Relaxed structures: SrIrNi

A uniaxial stress strained SrIrNi along [100]. Positive strain is tensile. Indices refer to the conventional cell of the ordered crystal (Imma). On the cubic axes of the simpler crystal in which Ni and Ir aren't told apart, [100] is of the type <110>. The atoms and the rest of the lattice relaxed, so that the only stress is the imposed one.

SrIrNi (Imma), relaxed in PBEsol:
{"group": "Imma", "cell": {"a": 5.209, "b": 5.329, "c": 7.505}, "sites": [["Ir", "4c", 0.25, 0.25, 0.25], ["Ni", "4a", 0, 0, 0], ["Sr", "4e", 0, 0.25, 0.6237]]}

SrIrNi (Imma), relaxed in HSE06:
{"group": "Imma", "cell": {"a": 5.16, "b": 5.417, "c": 7.635}, "sites": [["Ir", "4c", 0.25, 0.25, 0.25], ["Ni", "4a", 0, 0, 0], ["Sr", "4e", 0, 0.25, 0.622]]}

SrIrNi (Imma), -1.6% uniaxial strain along [100], relaxed in r2SCAN:
{"group": "Imma", "cell": {"a": 5.163, "b": 5.402, "c": 7.635}, "sites": [["Ir", "4c", 0.25, 0.25, 0.25], ["Ni", "4a", 0, 0, 0], ["Sr", "4e", 0, 0.25, 0.6226]]}

SrIrNi (Imma), -1.6% uniaxial strain along [100], relaxed in PBEsol:
{"group": "Imma", "cell": {"a": 5.125, "b": 5.356, "c": 7.558}, "sites": [["Ir", "4c", 0.25, 0.25, 0.25], ["Ni", "4a", 0, 0, 0], ["Sr", "4e", 0, 0.25, 0.6231]]}

SrIrNi (Imma), -1.6% uniaxial strain along [100], relaxed in HSE06:
{"group": "Imma", "cell": {"a": 5.077, "b": 5.448, "c": 7.692}, "sites": [["Ir", "4c", 0.25, 0.25, 0.25], ["Ni", "4a", 0, 0, 0], ["Sr", "4e", 0, 0.25, 0.6211]]}

SrIrNi (Imma), -0.8% uniaxial strain along [100], relaxed in r2SCAN:
{"group": "Imma", "cell": {"a": 5.205, "b": 5.387, "c": 7.607}, "sites": [["Ir", "4c", 0.25, 0.25, 0.25], ["Ni", "4a", 0, 0, 0], ["Sr", "4e", 0, 0.25, 0.6229]]}

SrIrNi (Imma), -0.8% uniaxial strain along [100], relaxed in PBEsol:
{"group": "Imma", "cell": {"a": 5.167, "b": 5.342, "c": 7.531}, "sites": [["Ir", "4c", 0.25, 0.25, 0.25], ["Ni", "4a", 0, 0, 0], ["Sr", "4e", 0, 0.25, 0.6234]]}

SrIrNi (Imma), -0.8% uniaxial strain along [100], relaxed in HSE06:
{"group": "Imma", "cell": {"a": 5.118, "b": 5.433, "c": 7.663}, "sites": [["Ir", "4c", 0.25, 0.25, 0.25], ["Ni", "4a", 0, 0, 0], ["Sr", "4e", 0, 0.25, 0.6216]]}

SrIrNi (Imma), +0.8% uniaxial strain along [100], relaxed in r2SCAN:
{"group": "Imma", "cell": {"a": 5.289, "b": 5.358, "c": 7.552}, "sites": [["Ir", "4c", 0.25, 0.25, 0.25], ["Ni", "4a", 0, 0, 0], ["Sr", "4e", 0, 0.25, 0.6236]]}

SrIrNi (Imma), +0.8% uniaxial strain along [100], relaxed in PBEsol:
{"group": "Imma", "cell": {"a": 5.25, "b": 5.315, "c": 7.479}, "sites": [["Ir", "4c", 0.25, 0.25, 0.25], ["Ni", "4a", 0, 0, 0], ["Sr", "4e", 0, 0.25, 0.624]]}

SrIrNi (Imma), +0.8% uniaxial strain along [100], relaxed in HSE06:
{"group": "Imma", "cell": {"a": 5.201, "b": 5.402, "c": 7.606}, "sites": [["Ir", "4c", 0.25, 0.25, 0.25], ["Ni", "4a", 0, 0, 0], ["Sr", "4e", 0, 0.25, 0.6224]]}

SrIrNi (Imma), +1.6% uniaxial strain along [100], relaxed in r2SCAN:
{"group": "Imma", "cell": {"a": 5.331, "b": 5.343, "c": 7.525}, "sites": [["Ir", "4d", 0.25, 0.25, 0.75], ["Ni", "4a", 0, 0, 0], ["Sr", "4e", 0, 0.25, 0.3761]]}

SrIrNi (Imma), +1.6% uniaxial strain along [100], relaxed in PBEsol:
{"group": "Imma", "cell": {"a": 5.292, "b": 5.301, "c": 7.452}, "sites": [["Ir", "4d", 0.25, 0.25, 0.75], ["Ni", "4a", 0, 0, 0], ["Sr", "4e", 0, 0.25, 0.3757]]}

SrIrNi (Imma), +1.6% uniaxial strain along [100], relaxed in HSE06:
{"group": "Imma", "cell": {"a": 5.242, "b": 5.387, "c": 7.578}, "sites": [["Ir", "4c", 0.25, 0.25, 0.25], ["Ni", "4a", 0, 0, 0], ["Sr", "4e", 0, 0.25, 0.6228]]}

SrIrNi (Imma), +1.6% uniaxial strain along [100], other dimensions held, relaxed in r2SCAN:
{"group": "Imma", "cell": {"a": 5.331, "b": 5.373, "c": 7.58}, "sites": [["Ir", "4c", 0.25, 0.25, 0.25], ["Ni", "4a", 0, 0, 0], ["Sr", "4e", 0, 0.25, 0.6235]]}

SrIrNi (Imma), +1.6% uniaxial strain along [100], other dimensions held, relaxed in PBEsol:
{"group": "Imma", "cell": {"a": 5.292, "b": 5.329, "c": 7.505}, "sites": [["Ir", "4d", 0.25, 0.25, 0.75], ["Ni", "4a", 0, 0, 0], ["Sr", "4e", 0, 0.25, 0.3761]]}

SrIrNi (Imma), +1.6% uniaxial strain along [100], other dimensions held, relaxed in HSE06:
{"group": "Imma", "cell": {"a": 5.242, "b": 5.417, "c": 7.635}, "sites": [["Ir", "4c", 0.25, 0.25, 0.25], ["Ni", "4a", 0, 0, 0], ["Sr", "4e", 0, 0.25, 0.6223]]}
